Relaxed structures: Ti3Ta3C4N2

One point defect at a time was put into Ti3Ta3C4N2: C vacancy (site 3 of 4); N vacancy (next to 2 Ta and 4 Ti). The perfect cell has 48 atoms. Its lattice was held, and the atoms relaxed.

A neutral C vacancy (site 3 of 4) in Ti3Ta3C4N2 (P4mm), 48-atom cell, relaxed in PBE (VASP):
{"group": "I4mm", "cell": {"a": 6.219, "c": 26.267}, "sites": [["C", "2a", 0, 0, 0.0833], ["C", "2a", 0, 0, 0.5828], ["C", "2a", 0, 0, 0.7503], ["C", "4b", 0, 0.5, 0.083], ["C", "4b", 0, 0.5, 0.2507], ["C", "8c", 0.2485, 0.2485, 0.1674], ["C", "8c", 0.2498, 0.2498, 0.4992], ["N", "2a", 0, 0, 0.4163], ["N", "2a", 0, 0, 0.9163], ["N", "4b", 0, 0.5, 0.4158], ["N", "8c", 0.2499, 0.2499, 0.3336], ["Ta", "2a", 0, 0, 0.0009], ["Ta", "2a", 0, 0, 0.162], ["Ta", "2a", 0, 0, 0.3355], ["Ta", "2a", 0, 0, 0.5008], ["Ta", "2a", 0, 0, 0.6658], ["Ta", "2a", 0, 0, 0.833], ["Ta", "4b", 0, 0.5, 0.0006], ["Ta", "4b", 0, 0.5, 0.1678], ["Ta", "4b", 0, 0.5, 0.3315], ["Ti", "8c", 0.2405, 0.2405, 0.7508], ["Ti", "8c", 0.2491, 0.2491, 0.5832], ["Ti", "8c", 0.2493, 0.2493, 0.4168]]}

A neutral N vacancy (next to 2 Ta and 4 Ti) in Ti3Ta3C4N2 (P4mm), 48-atom cell, relaxed in PBE (VASP):
{"group": "I4mm", "cell": {"a": 6.219, "c": 26.267}, "sites": [["C", "2a", 0, 0, 0.0835], ["C", "2a", 0, 0, 0.2511], ["C", "2a", 0, 0, 0.5828], ["C", "2a", 0, 0, 0.7505], ["C", "4b", 0, 0.5, 0.0829], ["C", "4b", 0, 0.5, 0.2509], ["C", "8c", 0.2488, 0.2488, 0.4989], ["C", "8c", 0.25, 0.25, 0.167], ["N", "2a", 0, 0, 0.9166], ["N", "4b", 0, 0.5, 0.416], ["N", "8c", 0.2489, 0.2489, 0.3339], ["Ta", "2a", 0, 0, 0.0011], ["Ta", "2a", 0, 0, 0.1668], ["Ta", "2a", 0, 0, 0.3319], ["Ta", "2a", 0, 0, 0.503], ["Ta", "2a", 0, 0, 0.6662], ["Ta", "2a", 0, 0, 0.8323], ["Ta", "4b", 0, 0.5, 0.1667], ["Ta", "4b", 0, 0.5, 0.3328], ["Ta", "4b", 0, 0.5, 0.5], ["Ti", "8c", 0.2384, 0.2384, 0.9166], ["Ti", "8c", 0.2494, 0.2494, 0.083], ["Ti", "8c", 0.2498, 0.2498, 0.2504]]}
